Relaxed structures: TiMoSi

In TiMoSi, one Si atom in 8 was replaced by Al, Ga or Ge. All runs used one cell of 24 atoms, in which the atoms and the lattice relaxed.

TiMoSi (Ima2), relaxed in PBE:
{"group": "Ima2", "cell": {"a": 4.983, "b": 6.032, "c": 5.973}, "sites": [["Mo", "4b", 0.25, 0.6696, 0.0898], ["Si", "4a", 0, 0, 0.2544], ["Ti", "4b", 0.25, 0.1556, 0.9058]]}

Al substituting for Si in TiMoSi (Ima2), 1 in 8, relaxed in r2SCAN:
24
Lattice="-4.9663 0.005 5.9657 -4.9663 0.005 -5.9657 4.9724 -6.0469 0" pbc="T T T"
Mo -1.257 -4.01 -5.439
Mo -3.703 -2.027 -5.439
Al -4.966 0.005 -4.441
Ti -3.72 -3.955 -3.538
Ti -1.24 -2.082 -3.538
Mo -1.262 -5.001 -2.418
Mo -3.698 -1.036 -2.418
Si -4.963 -3.015 -1.465
Si -2.48 -3.018 -1.457
Si 0.003 -3.022 -1.465
Ti -3.706 -5.094 -0.591
Ti 1.239 -5.097 -0.569
Ti -6.199 -0.94 -0.569
Ti -1.254 -0.943 -0.591
Mo -1.233 -4.043 0.534
Mo -3.727 -1.994 0.534
Si 2.493 -6.039 1.515
Si -7.453 0.002 1.515
Si -4.966 0.005 1.519
Ti -3.709 -3.933 2.426
Ti -1.251 -2.104 2.426
Mo -1.235 -5.007 3.521
Mo -3.726 -1.03 3.521
Si -2.48 -3.018 4.495

Al substituting for Si in TiMoSi (Ima2), 1 in 8, relaxed in PBE:
24
Lattice="-4.9987 0.0052 5.9849 -4.9987 0.0052 -5.9849 5.005 -6.0595 0" pbc="T T T"
Mo -1.265 -4.014 -5.455
Mo -3.727 -2.035 -5.455
Al -4.999 0.005 -4.457
Ti -3.744 -3.961 -3.551
Ti -1.248 -2.088 -3.551
Mo -1.269 -5.015 -2.425
Mo -3.723 -1.034 -2.425
Si -4.995 -3.021 -1.469
Si -2.496 -3.025 -1.462
Si 0.003 -3.028 -1.469
Ti -3.73 -5.108 -0.595
Ti 1.248 -5.111 -0.571
Ti -6.241 -0.938 -0.571
Ti -1.262 -0.941 -0.595
Mo -1.241 -4.049 0.538
Mo -3.751 -2 0.538
Si 2.511 -6.052 1.52
Si -7.504 0.003 1.52
Si -4.999 0.005 1.523
Ti -3.734 -3.937 2.432
Ti -1.259 -2.112 2.432
Mo -1.242 -5.021 3.533
Mo -3.75 -1.028 3.533
Si -2.496 -3.025 4.509

Ga substituting for Si in TiMoSi (Ima2), 1 in 8, relaxed in r2SCAN:
24
Lattice="-4.9677 0.0039 5.96 -4.9677 0.0039 -5.96 4.9725 -6.0384 0" pbc="T T T"
Mo -1.273 -4.001 -5.431
Mo -3.69 -2.029 -5.431
Ga -4.968 0.004 -4.457
Ti -3.729 -3.949 -3.535
Ti -1.234 -2.081 -3.535
Mo -1.253 -4.993 -2.421
Mo -3.709 -1.038 -2.421
Si -4.966 -3.016 -1.456
Si -2.481 -3.015 -1.462
Si 0.003 -3.015 -1.456
Ti -3.702 -5.09 -0.587
Ti 1.245 -5.089 -0.566
Ti -6.208 -0.942 -0.566
Ti -1.261 -0.94 -0.587
Mo -1.243 -4.038 0.535
Mo -3.72 -1.993 0.535
Si 2.48 -6.029 1.52
Si -7.443 -0.002 1.52
Si -4.968 0.004 1.513
Ti -3.722 -3.941 2.425
Ti -1.241 -2.09 2.425
Mo -1.234 -5.005 3.518
Mo -3.729 -1.025 3.518
Si -2.481 -3.015 4.482

Ga substituting for Si in TiMoSi (Ima2), 1 in 8, relaxed in PBE:
24
Lattice="-5.0018 0.0047 5.9799 -5.0018 0.0047 -5.9799 5.0075 -6.0521 0" pbc="T T T"
Mo -1.282 -4.005 -5.448
Mo -3.715 -2.038 -5.448
Ga -5.002 0.005 -4.471
Ti -3.753 -3.954 -3.548
Ti -1.243 -2.088 -3.548
Mo -1.264 -5.006 -2.427
Mo -3.732 -1.037 -2.427
Si -5 -3.021 -1.461
Si -2.498 -3.021 -1.465
Si 0.004 -3.022 -1.461
Ti -3.727 -5.104 -0.592
Ti 1.254 -5.104 -0.569
Ti -6.25 -0.939 -0.569
Ti -1.269 -0.939 -0.592
Mo -1.249 -4.043 0.539
Mo -3.747 -1.999 0.539
Si 2.498 -6.042 1.524
Si -7.494 -0.001 1.524
Si -5.002 0.005 1.518
Ti -3.745 -3.944 2.432
Ti -1.252 -2.099 2.432
Mo -1.242 -5.019 3.531
Mo -3.754 -1.024 3.531
Si -2.498 -3.021 4.496

Ge substituting for Si in TiMoSi (Ima2), 1 in 8, relaxed in r2SCAN:
24
Lattice="-4.9742 0.0028 5.9607 -4.9742 0.0028 -5.9607 4.9776 -6.0272 0" pbc="T T T"
Mo -1.272 -4.01 -5.435
Mo -3.699 -2.012 -5.435
Ge -4.974 0.003 -4.457
Ti -3.735 -3.942 -3.538
Ti -1.236 -2.079 -3.538
Mo -1.257 -4.986 -2.429
Mo -3.714 -1.035 -2.429
Si -4.972 -3.012 -1.458
Si -2.485 -3.011 -1.463
Si 0.002 -3.01 -1.458
Ti -3.706 -5.08 -0.578
Ti 1.244 -5.079 -0.564
Ti -6.215 -0.942 -0.564
Ti -1.264 -0.941 -0.578
Mo -1.245 -4.031 0.535
Mo -3.726 -1.991 0.535
Si 2.459 -6.019 1.52
Si -7.43 -0.002 1.52
Si -4.974 0.003 1.515
Ti -3.722 -3.941 2.428
Ti -1.249 -2.081 2.428
Mo -1.237 -4.996 3.517
Mo -3.733 -1.025 3.517
Si -2.485 -3.011 4.487

Ge substituting for Si in TiMoSi (Ima2), 1 in 8, relaxed in PBE:
24
Lattice="-5.0083 0.0032 5.9795 -5.0083 0.0032 -5.9795 5.0121 -6.0409 0" pbc="T T T"
Mo -1.281 -4.014 -5.451
Mo -3.723 -2.021 -5.451
Ge -5.008 0.003 -4.47
Ti -3.76 -3.948 -3.55
Ti -1.245 -2.086 -3.55
Mo -1.267 -5 -2.435
Mo -3.738 -1.034 -2.435
Si -5.006 -3.018 -1.463
Si -2.502 -3.017 -1.466
Si 0.002 -3.017 -1.463
Ti -3.731 -5.094 -0.582
Ti 1.252 -5.094 -0.567
Ti -6.257 -0.94 -0.567
Ti -1.273 -0.941 -0.582
Mo -1.251 -4.037 0.538
Mo -3.753 -1.998 0.538
Si 2.476 -6.033 1.524
Si -7.481 -0.002 1.524
Si -5.008 0.003 1.52
Ti -3.746 -3.946 2.434
Ti -1.258 -2.089 2.434
Mo -1.246 -5.01 3.53
Mo -3.759 -1.025 3.53
Si -2.502 -3.017 4.5
